Relaxed structures: InAl2N3

Biaxial strain was applied to InAl2N3 in the (001) plane. Positive strain is tensile. Indices refer to the conventional cell of the ordered crystal (I-4m2). The atoms and the rest of the lattice relaxed, so that the only stress is the imposed one.

InAl2N3 (I-4m2), relaxed in vdW-DF-cx (VASP):
{"group": "I-4m2", "cell": {"a": 3.239, "c": 13.791}, "sites": [["Al", "4e", 0, 0, 0.1747], ["In", "2b", 0, 0, 0.5], ["N", "2c", 0, 0.5, 0.25], ["N", "4f", 0, 0.5, 0.6012]]}

InAl2N3 (I-4m2), -0.5% biaxial strain in the (001) plane, relaxed in r2SCAN (VASP):
{"group": "I-4m2", "cell": {"a": 3.211, "c": 13.862}, "sites": [["Al", "4e", 0, 0, 0.1748], ["In", "2b", 0, 0, 0.5], ["N", "2c", 0, 0.5, 0.25], ["N", "4f", 0, 0.5, 0.6013]]}

InAl2N3 (I-4m2), -0.5% biaxial strain in the (001) plane, relaxed in PBEsol (Quantum ESPRESSO):
{"group": "I-4m2", "cell": {"a": 3.215, "c": 13.824}, "sites": [["Al", "4e", 0, 0, 0.1744], ["In", "2b", 0, 0, 0.5], ["N", "2c", 0, 0.5, 0.25], ["N", "4f", 0, 0.5, 0.6005]]}

InAl2N3 (I-4m2), +0.5% biaxial strain in the (001) plane, relaxed in r2SCAN (VASP):
{"group": "I-4m2", "cell": {"a": 3.243, "c": 13.698}, "sites": [["Al", "4e", 0, 0, 0.175], ["In", "2b", 0, 0, 0.5], ["N", "2c", 0, 0.5, 0.25], ["N", "4f", 0, 0.5, 0.6017]]}

InAl2N3 (I-4m2), +0.5% biaxial strain in the (001) plane, relaxed in PBEsol (Quantum ESPRESSO):
{"group": "I-4m2", "cell": {"a": 3.248, "c": 13.653}, "sites": [["Al", "4e", 0, 0, 0.1746], ["In", "2b", 0, 0, 0.5], ["N", "2c", 0, 0.5, 0.25], ["N", "4f", 0, 0.5, 0.6008]]}

InAl2N3 (I-4m2), +1% biaxial strain in the (001) plane, relaxed in r2SCAN (VASP):
{"group": "I-4m2", "cell": {"a": 3.26, "c": 13.613}, "sites": [["Al", "4e", 0, 0, 0.1752], ["In", "2b", 0, 0, 0.5], ["N", "2c", 0, 0.5, 0.25], ["N", "4f", 0, 0.5, 0.6018]]}

InAl2N3 (I-4m2), +1% biaxial strain in the (001) plane, relaxed in PBEsol (Quantum ESPRESSO):
{"group": "I-4m2", "cell": {"a": 3.264, "c": 13.564}, "sites": [["Al", "4e", 0, 0, 0.1748], ["In", "2b", 0, 0, 0.5], ["N", "2c", 0, 0.5, 0.25], ["N", "4f", 0, 0.5, 0.601]]}

InAl2N3 (I-4m2), +1% biaxial strain in the (001) plane, relaxed in vdW-DF-cx (VASP):
{"group": "I-4m2", "cell": {"a": 3.271, "c": 13.616}, "sites": [["Al", "4e", 0, 0, 0.175], ["In", "2b", 0, 0, 0.5], ["N", "2c", 0, 0.5, 0.25], ["N", "4f", 0, 0.5, 0.6016]]}

InAl2N3 (I-4m2), +1% biaxial strain in the (001) plane, other dimensions held, relaxed in r2SCAN (VASP):
{"group": "I-4m2", "cell": {"a": 3.26, "c": 13.781}, "sites": [["Al", "4e", 0, 0, 0.175], ["In", "2b", 0, 0, 0.5], ["N", "2c", 0, 0.5, 0.25], ["N", "4f", 0, 0.5, 0.6016]]}

InAl2N3 (I-4m2), +1% biaxial strain in the (001) plane, other dimensions held, relaxed in PBEsol (Quantum ESPRESSO):
{"group": "I-4m2", "cell": {"a": 3.264, "c": 13.74}, "sites": [["Al", "4e", 0, 0, 0.1746], ["In", "2b", 0, 0, 0.5], ["N", "2c", 0, 0.5, 0.25], ["N", "4f", 0, 0.5, 0.6007]]}
